Relaxed structures: MgZnSiO4

One point defect at a time was put into MgZnSiO4: Si vacancy; Zn vacancy. The perfect cell has 28 atoms. Its lattice was held, and the atoms relaxed.

A neutral Si vacancy in MgZnSiO4 (I212121), 28-atom cell, spin-polarized, relaxed in PBEsol (VASP):
27
Lattice="0 -6.5142 0 -6.8303 0 0 0 0 -7.1324" pbc="T T T"
Mg -5.558 -1.558 -7.044
O -6.799 -0.018 -6.767
O -3.644 -6.505 -6.744
Zn -1.571 -3.368 -6.746
O -2.03 -1.746 -5.514
O -5.452 -4.767 -5.36
Si 0 -5.674 -5.349
O -1.378 -4.767 -5.339
Si -3.415 -0.867 -5.349
O -4.8 -1.746 -5.185
O -3.186 -6.505 -3.955
Zn -5.26 -3.368 -3.952
O -0.031 -0.018 -3.932
Mg -1.272 -1.558 -3.655
O -0.37 -3.348 -3.545
Mg -2.001 -4.769 -3.421
O -3.39 -3.327 -3.168
Zn -5.002 -0.026 -3.071
O -5.13 -4.841 -2.165
Si -3.415 -2.424 -1.783
O -4.81 -1.536 -1.791
O -2.02 -1.536 -1.775
O -1.7 -4.841 -1.401
Zn -1.829 -0.026 -0.496
O -3.441 -3.327 -0.398
Mg -4.83 -4.769 -0.145
O -6.461 -3.348 -0.021

A neutral Zn vacancy in MgZnSiO4 (I212121), 28-atom cell, spin-polarized, relaxed in PBEsol (VASP):
27
Lattice="0 -6.5142 0 -6.8303 0 0 0 0 -7.1324" pbc="T T T"
O -6.521 -6.41 -6.745
O -3.724 -0.105 -6.745
Zn -1.708 -3.257 -6.597
Si -6.811 -5.612 -5.357
Si -3.435 -0.902 -5.357
O -1.378 -4.756 -5.337
O -5.452 -4.674 -5.306
O -4.793 -1.841 -5.306
O -2.037 -1.758 -5.337
Zn -5.123 -3.257 -4.062
O -3.402 -6.502 -3.977
O -0.014 -0.012 -3.977
Mg -2.265 -4.953 -3.564
Mg -1.151 -1.561 -3.564
O -3.417 -3.409 -3.141
O -6.828 -3.105 -3.141
Zn -5.123 0 -2.981
O -5.461 -4.961 -1.828
O -1.381 -4.9 -1.828
Si -0.004 -4.044 -1.775
Si -3.412 -2.47 -1.775
O -4.784 -1.553 -1.828
O -2.034 -1.615 -1.828
O -3.481 -3.337 -0.371
O -6.764 -3.178 -0.371
Mg -4.633 -4.936 -0.002
Mg -5.612 -1.578 -0.002
